ZrTi3Se8 (P-3m1)

This crystal was derived from TiSe2 (P-3m1) by replacing 25% of the Ti by Zr in an ordered pattern.

Method
We optimised the atoms and lattice with plane-wave r2SCAN+D3(BJ) in VASP, keeping the symmetry. We then ran OFR2 (VASP) and LDA (VASP) on the result. For comparison we relaxed it with rev-vdW-DF2 (Quantum ESPRESSO).

Computing times, on virtual CPUs of a shared Intel Xeon server
Method | k-points | One run
r2SCAN+D3(BJ) (VASP) | 5×5×5 | not given
r2SCAN+D3(BJ) (GPAW) | 5×5×5 | 4.1 min on 4 CPUs
rev-vdW-DF2 (Quantum ESPRESSO) | 5×5×5 | not given
LDA (VASP) | 5×5×5 | not given
OFR2 (VASP) | 5×5×5 | not given
One run is the wall time to compute the 12-atom cell from scratch, at fixed geometry with those k-points, plus any analysis of its bands, orbitals and charges, which differs between methods.

OFR2 is an orbital-free form of r2SCAN, made for metals, which takes the density's Laplacian in place of the kinetic energy density. The density of states is a broadened average over interpolated bands, and can be 20% or more from the value at the Fermi level itself.

Structure
data_ZrTi3Se8
_symmetry_space_group_name_H-M 'P-3m1'
_symmetry_Int_Tables_number 164
_cell_length_a 7.21
_cell_length_b 7.21
_cell_length_c 6.055
_cell_angle_alpha 90
_cell_angle_beta 90
_cell_angle_gamma 120
loop_
_atom_site_label
_atom_site_fract_x
_atom_site_fract_y
_atom_site_fract_z
Zr1 0 0 0
Ti1 0 0.5 0
Se1 0.1727 0.3454 0.2552
Se2 0.6667 0.3333 0.2465

Properties
Property | r2SCAN+D3(BJ) | rev-vdW-DF2 | OFR2 | LDA
Formation energy (eV/atom) | −1.359 | −1.197 | n/a | n/a
Volume per atom (Å³) | 22.72 | 22.41 | n/a | n/a
Density of states within 0.4 eV of E_F (states/eV per atom) | 0.24 | 0.32 | 0.28 | 0.35

It has no band gap in r2SCAN+D3(BJ), and the states at the Fermi level are mainly Ti d and Se p. The tight-binding model GFN1-xTB disagrees on the density of states within 0.4 eV of E_F, giving 1.59 states/eV per atom.

Stability
Its r2SCAN+D3(BJ) energy of mixing from TiSe2 and ZrSe2 in the P-3m1 structure is +16 meV/atom.